Relaxed structures: Si7Ge3Sn4

A uniaxial stress strained Si7Ge3Sn4 along [010]. Positive strain is tensile. Indices refer to the conventional cell of the ordered crystal (Imm2). The atoms and the rest of the lattice relaxed, so that the only stress is the imposed one.

Si7Ge3Sn4 (Imm2), relaxed in PBEsol (VASP):
{"group": "Imm2", "cell": {"a": 4.065, "b": 4.109, "c": 40.738}, "sites": [["Ge", "2a", 0, 0, 0.5284], ["Ge", "2a", 0, 0, 0.8216], ["Ge", "2b", 0, 0.5, 0.4942], ["Si", "2a", 0, 0, 0.258], ["Si", "2a", 0, 0, 0.3992], ["Si", "2a", 0, 0, 0.6816], ["Si", "2a", 0, 0, 0.9615], ["Si", "2b", 0, 0.5, 0.0613], ["Si", "2b", 0, 0.5, 0.7894], ["Si", "2b", 0, 0.5, 0.9305], ["Sn", "2a", 0, 0, 0.0987], ["Sn", "2b", 0, 0.5, 0.22], ["Sn", "2b", 0, 0.5, 0.3614], ["Sn", "2b", 0, 0.5, 0.6444]]}

Si7Ge3Sn4 (Imm2), +0.5% uniaxial strain along [010], relaxed in r2SCAN (VASP):
{"group": "Imm2", "cell": {"a": 4.077, "b": 4.131, "c": 40.806}, "sites": [["Ge", "2a", 0, 0, 0.5287], ["Ge", "2a", 0, 0, 0.8215], ["Ge", "2b", 0, 0.5, 0.4945], ["Si", "2a", 0, 0, 0.2577], ["Si", "2a", 0, 0, 0.399], ["Si", "2a", 0, 0, 0.6815], ["Si", "2a", 0, 0, 0.9616], ["Si", "2b", 0, 0.5, 0.0616], ["Si", "2b", 0, 0.5, 0.7892], ["Si", "2b", 0, 0.5, 0.9305], ["Sn", "2a", 0, 0, 0.0989], ["Sn", "2b", 0, 0.5, 0.2198], ["Sn", "2b", 0, 0.5, 0.3612], ["Sn", "2b", 0, 0.5, 0.6444]]}

Si7Ge3Sn4 (Imm2), +0.5% uniaxial strain along [010], relaxed in PBEsol (VASP):
{"group": "Imm2", "cell": {"a": 4.061, "b": 4.13, "c": 40.674}, "sites": [["Ge", "2a", 0, 0, 0.5283], ["Ge", "2a", 0, 0, 0.8216], ["Ge", "2b", 0, 0.5, 0.4942], ["Si", "2a", 0, 0, 0.258], ["Si", "2a", 0, 0, 0.3991], ["Si", "2a", 0, 0, 0.6815], ["Si", "2a", 0, 0, 0.9613], ["Si", "2b", 0, 0.5, 0.0613], ["Si", "2b", 0, 0.5, 0.7895], ["Si", "2b", 0, 0.5, 0.9305], ["Sn", "2a", 0, 0, 0.0986], ["Sn", "2b", 0, 0.5, 0.2201], ["Sn", "2b", 0, 0.5, 0.3615], ["Sn", "2b", 0, 0.5, 0.6445]]}

Si7Ge3Sn4 (Imm2), +1% uniaxial strain along [010], relaxed in r2SCAN (VASP):
{"group": "Imm2", "cell": {"a": 4.076, "b": 4.152, "c": 40.72}, "sites": [["Ge", "2a", 0, 0, 0.4945], ["Ge", "2b", 0, 0.5, 0.5286], ["Ge", "2b", 0, 0.5, 0.8215], ["Si", "2a", 0, 0, 0.0616], ["Si", "2a", 0, 0, 0.7892], ["Si", "2a", 0, 0, 0.9305], ["Si", "2b", 0, 0.5, 0.2577], ["Si", "2b", 0, 0.5, 0.3989], ["Si", "2b", 0, 0.5, 0.6814], ["Si", "2b", 0, 0.5, 0.9615], ["Sn", "2a", 0, 0, 0.2199], ["Sn", "2a", 0, 0, 0.3613], ["Sn", "2a", 0, 0, 0.6444], ["Sn", "2b", 0, 0.5, 0.0988]]}

Si7Ge3Sn4 (Imm2), +1% uniaxial strain along [010], relaxed in PBEsol (VASP):
{"group": "Imm2", "cell": {"a": 4.056, "b": 4.15, "c": 40.611}, "sites": [["Ge", "2a", 0, 0, 0.4943], ["Ge", "2b", 0, 0.5, 0.5281], ["Ge", "2b", 0, 0.5, 0.8215], ["Si", "2a", 0, 0, 0.0613], ["Si", "2a", 0, 0, 0.7896], ["Si", "2a", 0, 0, 0.9306], ["Si", "2b", 0, 0.5, 0.258], ["Si", "2b", 0, 0.5, 0.399], ["Si", "2b", 0, 0.5, 0.6815], ["Si", "2b", 0, 0.5, 0.9612], ["Sn", "2a", 0, 0, 0.2203], ["Sn", "2a", 0, 0, 0.3616], ["Sn", "2a", 0, 0, 0.6446], ["Sn", "2b", 0, 0.5, 0.0984]]}

Si7Ge3Sn4 (Imm2), +1.5% uniaxial strain along [010], relaxed in r2SCAN (VASP):
{"group": "Imm2", "cell": {"a": 4.073, "b": 4.172, "c": 40.653}, "sites": [["Ge", "2a", 0, 0, 0.4945], ["Ge", "2b", 0, 0.5, 0.5285], ["Ge", "2b", 0, 0.5, 0.8214], ["Si", "2a", 0, 0, 0.0616], ["Si", "2a", 0, 0, 0.7893], ["Si", "2a", 0, 0, 0.9305], ["Si", "2b", 0, 0.5, 0.2577], ["Si", "2b", 0, 0.5, 0.3989], ["Si", "2b", 0, 0.5, 0.6814], ["Si", "2b", 0, 0.5, 0.9615], ["Sn", "2a", 0, 0, 0.22], ["Sn", "2a", 0, 0, 0.3614], ["Sn", "2a", 0, 0, 0.6445], ["Sn", "2b", 0, 0.5, 0.0988]]}

Si7Ge3Sn4 (Imm2), +1.5% uniaxial strain along [010], relaxed in PBEsol (VASP):
{"group": "Imm2", "cell": {"a": 4.051, "b": 4.171, "c": 40.547}, "sites": [["Ge", "2a", 0, 0, 0.4943], ["Ge", "2b", 0, 0.5, 0.528], ["Ge", "2b", 0, 0.5, 0.8215], ["Si", "2a", 0, 0, 0.0613], ["Si", "2a", 0, 0, 0.7897], ["Si", "2a", 0, 0, 0.9307], ["Si", "2b", 0, 0.5, 0.258], ["Si", "2b", 0, 0.5, 0.399], ["Si", "2b", 0, 0.5, 0.6815], ["Si", "2b", 0, 0.5, 0.9611], ["Sn", "2a", 0, 0, 0.2204], ["Sn", "2a", 0, 0, 0.3617], ["Sn", "2a", 0, 0, 0.6447], ["Sn", "2b", 0, 0.5, 0.0983]]}

Si7Ge3Sn4 (Imm2), +1.5% uniaxial strain along [010], other dimensions held, relaxed in r2SCAN (VASP):
{"group": "Imm2", "cell": {"a": 4.079, "b": 4.172, "c": 40.885}, "sites": [["Ge", "2a", 0, 0, 0.4945], ["Ge", "2b", 0, 0.5, 0.5286], ["Ge", "2b", 0, 0.5, 0.8214], ["Si", "2a", 0, 0, 0.0617], ["Si", "2a", 0, 0, 0.7893], ["Si", "2a", 0, 0, 0.9305], ["Si", "2b", 0, 0.5, 0.2577], ["Si", "2b", 0, 0.5, 0.3989], ["Si", "2b", 0, 0.5, 0.6814], ["Si", "2b", 0, 0.5, 0.9615], ["Sn", "2a", 0, 0, 0.2199], ["Sn", "2a", 0, 0, 0.3613], ["Sn", "2a", 0, 0, 0.6445], ["Sn", "2b", 0, 0.5, 0.0988]]}

Si7Ge3Sn4 (Imm2), +1.5% uniaxial strain along [010], other dimensions held, relaxed in PBEsol (VASP):
{"group": "Imm2", "cell": {"a": 4.065, "b": 4.171, "c": 40.738}, "sites": [["Ge", "2a", 0, 0, 0.5281], ["Ge", "2a", 0, 0, 0.8215], ["Ge", "2b", 0, 0.5, 0.4943], ["Si", "2a", 0, 0, 0.2579], ["Si", "2a", 0, 0, 0.399], ["Si", "2a", 0, 0, 0.6815], ["Si", "2a", 0, 0, 0.9612], ["Si", "2b", 0, 0.5, 0.0613], ["Si", "2b", 0, 0.5, 0.7896], ["Si", "2b", 0, 0.5, 0.9306], ["Sn", "2a", 0, 0, 0.0984], ["Sn", "2b", 0, 0.5, 0.2203], ["Sn", "2b", 0, 0.5, 0.3616], ["Sn", "2b", 0, 0.5, 0.6447]]}
